Relaxed structures: HfSiO4

In HfSiO4, a fraction x of the Si atoms was replaced by Ti. Every composition used one cell of 12 atoms with 2 of these sites, and the atoms and the lattice relaxed.

HfTiO4 (I41/amd), relaxed in LDA (VASP):
{"group": "I4_1/amd", "origin": 2, "cell": {"a": 6.691, "c": 6.277}, "sites": [["Hf", "4b", 0, 0.25, 0.375], ["O", "16h", 0, 0.056, 0.6797], ["Ti", "4a", 0, 0.25, 0.875]]}
